Relaxed structures: Si2GeSn

Shear strain was applied to Si2GeSn between [11-20] and [0001]. The strain is the decrease of the right angle between them, in hundredths of a radian. Only the atoms relaxed in the strained cells.

Si2GeSn (R3m), relaxed in PW91 (SIESTA):
{"group": "R3m", "cell": {"a": 4.135, "c": 20.441}, "sites": [["Ge", "3a", 0, 0, 0.2428], ["Si", "3a", 0, 0, 0.1238], ["Si", "3a", 0, 0, 0.7562], ["Sn", "3a", 0, 0, 0.6271]]}

Si2GeSn (R3m), +1.5% shear strain between [11-20] and [0001], relaxed in PBEsol (GPAW):
4
Lattice="-2.0322 -0.0153 3.5198 -2.0322 -0.0153 -3.5198 -0.0503 -6.7064 2.3465" pbc="T T T"
Si -2.052 -1.813 -1.173
Sn -2.068 -5.926 1.173
Ge -2.07 -4.904 3.52
Si -2.052 -2.508 3.52

Si2GeSn (R3m), +1.5% shear strain between [11-20] and [0001], relaxed in PBE (VASP):
4
Lattice="-2.0579 -0.0155 3.5644 -2.0579 -0.0155 -3.5644 -0.0509 -6.7938 2.3762" pbc="T T T"
Si -2.077 -1.842 -1.188
Sn -2.095 -6.003 1.188
Ge -2.097 -4.962 3.564
Si -2.078 -2.54 3.564

Si2GeSn (R3m), +1.5% shear strain between [11-20] and [0001], relaxed in PW91 (SIESTA):
4
Lattice="-2.0676 -0.0155 3.5812 -2.0676 -0.0155 -3.5812 -0.0511 -6.8143 2.3874" pbc="T T T"
Si -2.085 -1.846 -1.194
Sn -2.106 -6.021 1.194
Ge -2.108 -4.979 3.581
Si -2.087 -2.547 3.581

Si2GeSn (R3m), +3% shear strain between [11-20] and [0001], relaxed in PBEsol (GPAW):
4
Lattice="-2.0322 -0.0305 3.5198 -2.0322 -0.0305 -3.5198 -0.1005 -6.7064 2.3465" pbc="T T T"
Si -2.071 -1.828 -1.173
Sn -2.103 -5.942 1.173
Ge -2.108 -4.919 3.52
Si -2.073 -2.523 3.52

Si2GeSn (R3m), +3% shear strain between [11-20] and [0001], relaxed in PBE (VASP):
4
Lattice="-2.0579 -0.0309 3.5644 -2.0579 -0.0309 -3.5644 -0.1018 -6.7938 2.3762" pbc="T T T"
Si -2.096 -1.858 -1.188
Sn -2.131 -6.019 1.188
Ge -2.135 -4.977 3.565
Si -2.099 -2.555 3.564

Si2GeSn (R3m), +3% shear strain between [11-20] and [0001], relaxed in PW91 (SIESTA):
4
Lattice="-2.0676 -0.031 3.5812 -2.0676 -0.031 -3.5812 -0.1023 -6.8143 2.3874" pbc="T T T"
Si -2.105 -1.862 -1.194
Sn -2.141 -6.037 1.194
Ge -2.146 -4.994 3.581
Si -2.108 -2.563 3.581

Si2GeSn (R3m), +4.5% shear strain between [11-20] and [0001], relaxed in PBEsol (GPAW):
4
Lattice="-2.0322 -0.0458 3.5198 -2.0322 -0.0458 -3.5198 -0.1508 -6.7064 2.3465" pbc="T T T"
Si -2.091 -1.843 -1.174
Sn -2.138 -5.958 1.174
Ge -2.146 -4.933 3.52
Si -2.093 -2.538 3.519

Si2GeSn (R3m), +4.5% shear strain between [11-20] and [0001], relaxed in PBE (VASP):
4
Lattice="-2.0579 -0.0464 3.5644 -2.0579 -0.0464 -3.5644 -0.1527 -6.7938 2.3762" pbc="T T T"
Si -2.115 -1.873 -1.189
Sn -2.167 -6.035 1.189
Ge -2.174 -4.992 3.565
Si -2.119 -2.571 3.564

Si2GeSn (R3m), +4.5% shear strain between [11-20] and [0001], relaxed in PW91 (SIESTA):
4
Lattice="-2.0676 -0.0465 3.5812 -2.0676 -0.0465 -3.5812 -0.1534 -6.8143 2.3874" pbc="T T T"
Si -2.123 -1.877 -1.195
Sn -2.179 -6.053 1.195
Ge -2.186 -5.009 3.582
Si -2.128 -2.578 3.581
